Relaxed structures: Cd2HgSTe2

In Cd2HgSTe2, a fraction x of the S atoms was replaced by Se. Every composition used one cell of 12 atoms with 2 of these sites, and the atoms and the lattice relaxed.

Cd2HgSTe2 (I-4m2), relaxed in SG4 (VASP):
{"group": "I-4m2", "cell": {"a": 4.458, "c": 18.675}, "sites": [["Cd", "4e", 0, 0, 0.3195], ["Hg", "2a", 0, 0, 0], ["S", "2c", 0, 0.5, 0.25], ["Te", "4f", 0, 0.5, 0.5904]]}

Cd2HgSTe2 (I-4m2), relaxed in LDA (SIESTA):
{"group": "I-4m2", "cell": {"a": 4.419, "c": 18.482}, "sites": [["Cd", "4e", 0, 0, 0.3187], ["Hg", "2a", 0, 0, 0], ["S", "2c", 0, 0.5, 0.25], ["Te", "4f", 0, 0.5, 0.5909]]}

Cd4Hg2SeSTe4 (C222), relaxed in PBEsol (VASP):
{"group": "C222", "cell": {"a": 6.34, "b": 18.864, "c": 6.342}, "sites": [["Cd", "8l", 0.2442, 0.4275, 0.2582], ["Hg", "4k", 0.25, 0.25, 0.7542], ["S", "2c", 0, 0.5, 0.5], ["Se", "2a", 0, 0, 0], ["Te", "4g", 0, 0.3399, 0], ["Te", "4h", 0, 0.1618, 0.5]]}

Cd4Hg2SeSTe4 (C222), relaxed in SG4 (VASP):
{"group": "C222", "cell": {"a": 6.342, "b": 18.839, "c": 6.345}, "sites": [["Cd", "8l", 0.2442, 0.0724, 0.2416], ["Hg", "4k", 0.25, 0.25, 0.7455], ["S", "2a", 0, 0, 0], ["Se", "2c", 0, 0.5, 0.5], ["Te", "4g", 0, 0.3381, 0], ["Te", "4h", 0, 0.1601, 0.5]]}

Cd4Hg2SeSTe4 (C222), relaxed in LDA (SIESTA):
{"group": "C222", "cell": {"a": 6.291, "b": 18.632, "c": 6.29}, "sites": [["Cd", "8l", 0.2437, 0.0717, 0.2414], ["Hg", "4k", 0.25, 0.25, 0.7459], ["S", "2a", 0, 0, 0], ["Se", "2c", 0, 0.5, 0.5], ["Te", "4g", 0, 0.3387, 0], ["Te", "4h", 0, 0.1597, 0.5]]}

Cd2HgSeTe2 (I-4m2), relaxed in r2SCAN (VASP):
{"group": "I-4m2", "cell": {"a": 4.554, "c": 19.171}, "sites": [["Cd", "4e", 0, 0, 0.3252], ["Hg", "2a", 0, 0, 0], ["Se", "2c", 0, 0.5, 0.25], ["Te", "4f", 0, 0.5, 0.5878]]}
